ScV3B8 (P6/mmm)

The starting structure is a calculated one, made by putting other elements into a structure from the Materials Project or the Crystallography Open Database and relaxing it with the learned potential PET-OMat.

How was it computed?
The geometry is from r2SCAN (our DFT code, 500 eV cutoff) under symmetry constraints. Values from PBEsol (our DFT code) follow a separate relaxation.

Computing times, on virtual CPUs of a shared AMD EPYC server
Method | k-points | One run
r2SCAN (our DFT code) | 13×13×3 | 27 s on 1 CPU
PBEsol (our DFT code) | 13×13×3 | 23 s on 1 CPU
r2SCAN+D3(BJ) (our DFT code) | 13×13×3 | 32 s on 1 CPU
TM (VASP) | 13×13×3 | not given
HSE06 (our DFT code) | 12×12×3 | 28 s on 6 CPUs
RPA@r2SCAN (VASP) | n/a | not given
PBEsol+DMFT (w2dynamics) | 20×20×4 | not given
One run is the wall time to compute the 12-atom cell from scratch, at fixed geometry with those k-points, plus any analysis of its bands, orbitals and charges, which differs between methods. The RPA's time for a cell covers about twenty starts of its program, on the primitive cell and several k-meshes, which count as one run. DMFT's k-points and times are for primitive cells, which can have fewer atoms, and one run covers its bands and all the iterations of its loop.

The resistivity is only the part that phonons cause in a perfect, ordered crystal, by the Boltzmann equation with harmonic phonons and no thermal expansion. In tests, half of 74 compounds measured 1.1 to 2 times r2SCAN's value, or 1.2 to 2.1 times PBEsol's, in part from their defects. A quarter measured more, carbides often several times as much, and a few about a third less than was computed. The mean over directions is the inverse of the mean conductivity, and is near a polycrystal's value.

Where are the atoms?
data_ScV3B8
_symmetry_space_group_name_H-M 'P6/mmm'
_symmetry_Int_Tables_number 191
_cell_length_a 3.012
_cell_length_b 3.012
_cell_length_c 12.6
_cell_angle_alpha 90
_cell_angle_beta 90
_cell_angle_gamma 120
loop_
_atom_site_label
_atom_site_fract_x
_atom_site_fract_y
_atom_site_fract_z
B1 0.3333 0.6667 0.1414
B2 0.3333 0.6667 0.381
Sc1 0 0 0
V1 0 0 0.5
V2 0 0 0.2644

What does the calculation predict?
Property | r2SCAN | PBEsol
Formation energy (eV/atom) | −0.833 | −0.850
Volume per atom (Å³) | 8.25 | 8.13
Resistivity from phonons at 300 K (mean over directions), in μΩ cm | 12.3 | 11.6
Bulk modulus (GPa) | n/a | 270

It has no band gap in r2SCAN, and the states at the Fermi level are mainly V d. It has none in HSE06 either. Dynamical mean-field theory (PBEsol+DMFT in w2dynamics; U = 4.9 eV and J = 0.64 eV on V d) describes the paramagnet at 600 K. Such results depend on U and J. The paramagnet is a Fermi liquid. It has a mass enhancement of 1.2 and no large unscreened d moment.

What is known of its stability?
At 0 K, r2SCAN finds no imaginary vibration in a supercell of 600 atoms. The RPA's numerical error is about 5 meV per atom in a crystal with a clear gap and 15 in one without, or at times three times that, so it doesn't resolve smaller differences. In RPA@r2SCAN (VASP), at the r2SCAN geometry, this crystal's formation energy from the elements is −0.775 eV/atom.